Relaxed structures: TaNbNi

Films of TaNbNi with (100) faces were cut to different thicknesses. Each has the bulk's composition, and bare surfaces. Indices refer to the conventional cell of the ordered crystal (Fddd). The in-plane lattice was held at the bulk's, and all atoms relaxed.

The (100) surface of TaNbNi (Fddd), 3.8 Å film, relaxed in r2SCAN:
18
Lattice="8.43 0 0 -4.215 8.7389 0 0 0 15.5106" pbc="T T F"
Ni 0.032 2.152 6.534
Ni 4.183 6.587 6.534
Ta 6.922 0.036 6.606
Ta -2.707 8.703 6.606
Nb 4.305 1.285 6.697
Nb -0.09 7.454 6.697
Ni 2.108 2.349 7.755
Nb 6.322 2.985 7.755
Ta 0.478 4.369 7.755
Ta 3.737 4.369 7.755
Nb -2.107 5.754 7.755
Ni 2.107 6.39 7.755
Nb -0.09 1.285 8.813
Nb 4.305 7.454 8.813
Ta 5.723 0.036 8.905
Ta -1.508 8.703 8.905
Ni 4.183 2.152 8.976
Ni 0.032 6.587 8.976

The (100) surface of TaNbNi (Fddd), 3.8 Å film, relaxed in PBEsol:
18
Lattice="8.3774 0 0 -4.1887 8.6958 0 0 0 15.5106" pbc="T T F"
Ni 0.029 2.162 6.521
Ni 4.159 6.534 6.521
Ta 6.89 0.04 6.616
Ta -2.701 8.656 6.616
Nb 4.282 1.28 6.709
Nb -0.094 7.416 6.709
Ni 2.094 2.328 7.755
Nb 6.283 2.963 7.755
Ta 0.477 4.348 7.755
Ta 3.712 4.348 7.755
Nb -2.094 5.732 7.755
Ni 2.094 6.368 7.755
Nb -0.094 1.28 8.802
Nb 4.282 7.416 8.802
Ta 5.676 0.04 8.894
Ta -1.488 8.656 8.894
Ni 4.159 2.162 8.989
Ni 0.029 6.534 8.989

The (100) surface of TaNbNi (Fddd), 5.0 Å film, relaxed in r2SCAN:
24
Lattice="8.43 0 0 -4.215 8.7389 0 0 0 16.7659" pbc="T T F"
Ni 0.02 2.091 6.473
Ni 4.195 6.648 6.473
Nb 4.321 1.244 6.72
Nb -0.106 7.495 6.72
Ta 6.951 0.07 6.759
Ta -2.736 8.669 6.759
Ni 2.196 2.24 7.61
Ta 0.609 4.315 7.649
Ta 3.606 4.424 7.649
Ni 2.019 6.499 7.61
Nb 6.293 2.888 7.84
Nb -2.078 5.851 7.84
Nb 0.03 1.482 8.926
Nb 4.185 7.257 8.926
Ta 5.713 0.054 9.117
Ta -1.498 8.685 9.117
Ni 4.127 2.13 9.156
Ni 0.088 6.609 9.156
Nb 2.001 3.126 10.046
Ta -0.628 4.3 10.007
Ta 4.843 4.439 10.007
Nb 2.214 5.613 10.046
Ni 6.303 2.279 10.293
Ni -2.088 6.46 10.293

The (100) surface of TaNbNi (Fddd), 5.0 Å film, relaxed in PBEsol:
24
Lattice="8.3774 0 0 -4.1887 8.6958 0 0 0 16.7659" pbc="T T F"
Ni 0.021 2.086 6.482
Ni 4.168 6.61 6.482
Nb 4.307 1.242 6.737
Nb -0.118 7.454 6.737
Ta 6.905 0.073 6.765
Ta -2.717 8.623 6.765
Ni 2.182 2.226 7.614
Ni 2.007 6.47 7.614
Ta 0.604 4.298 7.655
Ta 3.585 4.398 7.655
Nb 6.26 2.878 7.846
Nb -2.071 5.818 7.846
Nb 0.023 1.47 8.92
Nb 4.166 7.226 8.92
Ta 5.679 0.05 9.111
Ta -1.491 8.646 9.111
Ni 4.102 2.122 9.152
Ni 0.087 6.574 9.152
Nb 1.976 3.106 10.029
Ta -0.622 4.275 10.001
Ta 4.811 4.421 10.001
Nb 2.213 5.59 10.029
Ni 6.262 2.262 10.284
Ni -2.073 6.434 10.284

The (100) surface of TaNbNi (Fddd), 6.3 Å film, relaxed in r2SCAN:
30
Lattice="8.43 0 0 -4.215 8.7389 0 0 0 18.0212" pbc="T T F"
Ni -0.004 2.12 6.523
Ni 4.219 6.619 6.523
Ta 7.016 0.06 6.648
Nb 4.352 1.227 6.627
Nb -0.137 7.512 6.627
Ta -2.801 8.679 6.648
Ni 2.178 2.237 7.585
Ni 2.037 6.502 7.585
Ta 0.633 4.313 7.766
Ta 3.582 4.426 7.766
Nb 6.334 2.976 7.871
Nb -2.119 5.763 7.871
Ta 2.738 0 9.011
Ta 5.692 0 9.011
Nb 0 1.432 9.011
Ni 4.215 2.179 9.011
Ni 0 6.559 9.011
Nb 4.215 7.306 9.011
Nb 2.096 2.976 10.15
Nb 2.119 5.763 10.15
Ta -0.633 4.313 10.255
Ta 4.848 4.426 10.255
Ni 6.252 2.237 10.436
Ni -2.037 6.502 10.436
Ta 1.414 0.06 11.373
Nb 4.078 1.227 11.394
Nb 0.137 7.512 11.394
Ta 2.801 8.679 11.373
Ni 0.004 2.12 11.498
Ni 4.211 6.619 11.498

The (100) surface of TaNbNi (Fddd), 6.3 Å film, relaxed in PBEsol:
30
Lattice="8.3774 0 0 -4.1887 8.6958 0 0 0 18.0212" pbc="T T F"
Ni 0.002 2.117 6.535
Ni 4.187 6.579 6.535
Ta 6.971 0.064 6.666
Nb 4.339 1.225 6.651
Nb -0.15 7.47 6.651
Ta -2.782 8.632 6.666
Ni 2.168 2.225 7.596
Ni 2.021 6.471 7.596
Ta 0.625 4.289 7.774
Ta 3.563 4.407 7.774
Nb 6.304 2.966 7.88
Nb -2.115 5.729 7.88
Ta 2.72 0 9.011
Ta 5.658 0 9.011
Nb 0 1.427 9.011
Ni 4.189 2.17 9.011
Ni 0 6.526 9.011
Nb 4.189 7.269 9.011
Nb 2.074 2.966 10.141
Nb 2.115 5.729 10.141
Ta -0.625 4.289 10.247
Ta 4.814 4.407 10.247
Ni 6.21 2.225 10.425
Ni -2.021 6.471 10.425
Ta 1.407 0.064 11.355
Nb 4.039 1.225 11.37
Nb 0.15 7.47 11.37
Ta 2.782 8.632 11.355
Ni -0.002 2.117 11.486
Ni 4.191 6.579 11.486

The (100) surface of TaNbNi (Fddd), 7.5 Å film, relaxed in r2SCAN:
36
Lattice="8.43 0 0 -4.215 8.7389 0 0 0 19.2765" pbc="T T F"
Ni 0.026 2.119 6.506
Ni 4.189 6.62 6.506
Nb 4.357 1.199 6.624
Nb -0.142 7.539 6.624
Ta 7.012 0.065 6.721
Ta -2.797 8.674 6.721
Ni 2.174 2.224 7.643
Ni 2.041 6.515 7.643
Nb 6.339 2.973 7.78
Ta 0.668 4.307 7.754
Ta 3.547 4.432 7.754
Nb -2.124 5.766 7.78
Nb -0.01 1.408 9.027
Ni 4.228 2.187 8.977
Ni -0.013 6.552 8.977
Nb 4.225 7.331 9.027
Ta 2.766 0.009 9.063
Ta 1.449 8.73 9.063
Nb 2.117 2.962 10.249
Ta -0.658 4.361 10.214
Ta 4.873 4.378 10.214
Nb 2.098 5.777 10.249
Ni 6.309 2.182 10.299
Ni -2.094 6.557 10.299
Ta 1.44 0.063 11.523
Nb 4.199 1.397 11.497
Nb 0.016 7.342 11.497
Ta 2.775 8.676 11.523
Ni -0.066 2.146 11.634
Ni 4.281 6.593 11.634
Ta 3.526 4.305 12.555
Ta 0.689 4.434 12.555
Nb 6.181 3.17 12.653
Nb -1.966 5.569 12.653
Ni 2.082 2.251 12.77
Ni 2.133 6.488 12.77

The (100) surface of TaNbNi (Fddd), 7.5 Å film, relaxed in PBEsol:
36
Lattice="8.3774 0 0 -4.1887 8.6958 0 0 0 19.2765" pbc="T T F"
Ni 0.037 2.114 6.524
Ni 4.151 6.582 6.524
Ta 6.968 0.079 6.74
Nb 4.339 1.202 6.655
Nb -0.151 7.494 6.655
Ta -2.779 8.617 6.74
Ni 2.164 2.207 7.657
Ni 2.025 6.488 7.657
Nb 6.305 2.963 7.789
Ta 0.664 4.285 7.774
Ta 3.525 4.41 7.774
Nb -2.117 5.733 7.789
Nb -0.006 1.403 9.029
Ni 4.201 2.176 8.986
Ni -0.012 6.52 8.986
Nb 4.194 7.293 9.029
Ta 2.75 0.011 9.065
Ta 1.439 8.685 9.065
Nb 2.1 2.945 10.248
Ta -0.655 4.337 10.212
Ta 4.844 4.359 10.212
Nb 2.089 5.751 10.248
Ni 6.271 2.172 10.29
Ni -2.082 6.524 10.29
Ta 1.431 0.063 11.503
Nb 4.167 1.385 11.488
Nb 0.022 7.311 11.488
Ta 2.758 8.633 11.503
Ni -0.069 2.141 11.619
Ni 4.258 6.555 11.619
Ta 3.504 4.269 12.536
Ta 0.685 4.427 12.536
Nb 6.133 3.146 12.622
Nb -1.944 5.55 12.622
Ni 2.057 2.234 12.752
Ni 2.132 6.462 12.752
